Relaxed structures: SrSnO3

The crystal structure of SrSnO3 was changed from Pm-3m to Cmcm, Imma or I4/mcm. The composition was held, and the atoms and the lattice relaxed within each structure's symmetry.

SrSnO3 (I4/mcm), unstable to distortion according to a learned potential, relaxed in r2SCAN (VASP):
{"group": "I4/mcm", "cell": {"a": 5.685, "c": 8.24}, "sites": [["O", "4a", 0, 0, 0.25], ["O", "8h", 0.1979, 0.3021, 0.5], ["Sn", "4c", 0, 0, 0], ["Sr", "4b", 0, 0.5, 0.25]]}
